La6GeSb2 (Amm2)

The starting structure is a calculated one from the Alexandria database (agm003492358).

How was it computed?
The geometry is from r2SCAN (our DFT code, 500 eV cutoff) under symmetry constraints. Single-point runs followed with the hybrid HSE06 (our DFT code). Values from PBEsol (our DFT code) and r2SCAN+D3(BJ) (VASP) follow a separate relaxation.

Computing times, on virtual CPUs of a shared AMD EPYC server
Method | k-points | One run
r2SCAN (our DFT code) | 7×4×4 | 2.1 min on 1 CPU
r2SCAN (VASP) | 7×4×4 | not given
PBEsol (our DFT code) | 7×4×4 | 78 s on 1 CPU
r2SCAN+D3(BJ) (VASP) | 7×4×4 | not given
mBEEF (VASP) | 7×4×4 | not given
HSE06 (our DFT code) | 7×4×4 | 4.1 min on 6 CPUs
One run is the wall time to compute the 9-atom cell from scratch, at fixed geometry with those k-points, plus any analysis of its bands, orbitals and charges, which differs between methods.

HSE06 tends to make a metal's bands too wide and its moments too large, so a GGA is often nearer to measurement. The density of states is a broadened average over interpolated bands, and can be 20% or more from the value at the Fermi level itself.

Where are the atoms?
The crystal is orthorhombic (Amm2). Its primitive cell in extended XYZ format, in Å:
9
Lattice="4.5384 0 0 0 7.4289 4.2716 0 -7.4289 4.2716" pbc="T T T"
Ge 0 0 4.201
Sb 2.269 -4.684 3.772
Sb 2.269 4.684 3.772
La 0 0 0.018
La 2.269 0 6.289
La 0 2.968 5.54
La 0 -2.968 5.54
La 2.269 1.498 2.64
La 2.269 -1.498 2.64

What does the calculation predict?
Property | Method and value
Formation energy (eV/atom) | r2SCAN gives −0.933, PBEsol gives −0.820, r2SCAN+D3(BJ) gives −0.951
Volume per atom (Å³) | r2SCAN gives 32.00, PBEsol gives 30.29, r2SCAN+D3(BJ) gives 31.35
Density of states at E_F (states/eV per atom) | r2SCAN gives 1.04, HSE06 gives 0.91, PBEsol gives 1.15, r2SCAN+D3(BJ) gives 1.03

It has no band gap in r2SCAN, and the states at the Fermi level are mainly La d. It has none in HSE06 either. PBEsol+D3(BJ) in the program GPAW has no result, as it didn't converge within the allowed steps.

What is known of its stability?
The machine-learned potential SevenNet-0 relaxes the crystal into a higher symmetry, or very nearly so.